Relaxed structures: Nb2CAl

The amount of Ga in Nb2CAl was varied, by putting it in place of one Al atom in cells of 28 and 16 atoms. In each cell the atoms and the lattice relaxed.

Ga substituting for Al in Nb2CAl (R-3m), 14.3% Ga, relaxed in r2SCAN (VASP):
{"group": "R-3", "cell": {"a": 8.255, "c": 21.035}, "sites": [["Al", "18f", 0.0415, 0.2275, 0.167], ["C", "3a", 0, 0, 0], ["C", "18f", 0.0469, 0.2378, 0.6661], ["Ga", "3b", 0, 0, 0.5], ["Nb", "6c", 0, 0, 0.2768], ["Nb", "18f", 0.0477, 0.2384, 0.392], ["Nb", "18f", 0.048, 0.2387, 0.9425]]}

Ga substituting for Al in Nb2CAl (R-3m), 14.3% Ga, relaxed in PBE (VASP):
{"group": "R-3", "cell": {"a": 8.282, "c": 21.06}, "sites": [["Al", "18f", 0.0434, 0.2306, 0.1669], ["C", "3a", 0, 0, 0], ["C", "18f", 0.047, 0.2379, 0.6663], ["Ga", "3b", 0, 0, 0.5], ["Nb", "6c", 0, 0, 0.2767], ["Nb", "18f", 0.0476, 0.2382, 0.3914], ["Nb", "18f", 0.0479, 0.2385, 0.9427]]}

Ga substituting for Al in Nb2CAl (R-3m), 25% Ga, relaxed in r2SCAN (VASP):
{"group": "R-3m", "cell": {"a": 6.244, "c": 20.961}, "sites": [["Al", "9d", 0, 0.5, 0.5], ["C", "3a", 0, 0, 0], ["C", "9e", 0, 0.5, 0], ["Ga", "3b", 0, 0, 0.5], ["Nb", "6c", 0, 0, 0.2756], ["Nb", "18h", 0.0008, 0.5004, 0.2753]]}

Ga substituting for Al in Nb2CAl (R-3m), 25% Ga, relaxed in PBE (VASP):
{"group": "R-3m", "cell": {"a": 6.266, "c": 20.986}, "sites": [["Al", "9d", 0, 0.5, 0.5], ["C", "3a", 0, 0, 0], ["C", "9e", 0, 0.5, 0], ["Ga", "3b", 0, 0, 0.5], ["Nb", "6c", 0, 0, 0.2758], ["Nb", "18h", 0.0006, 0.5003, 0.2756]]}
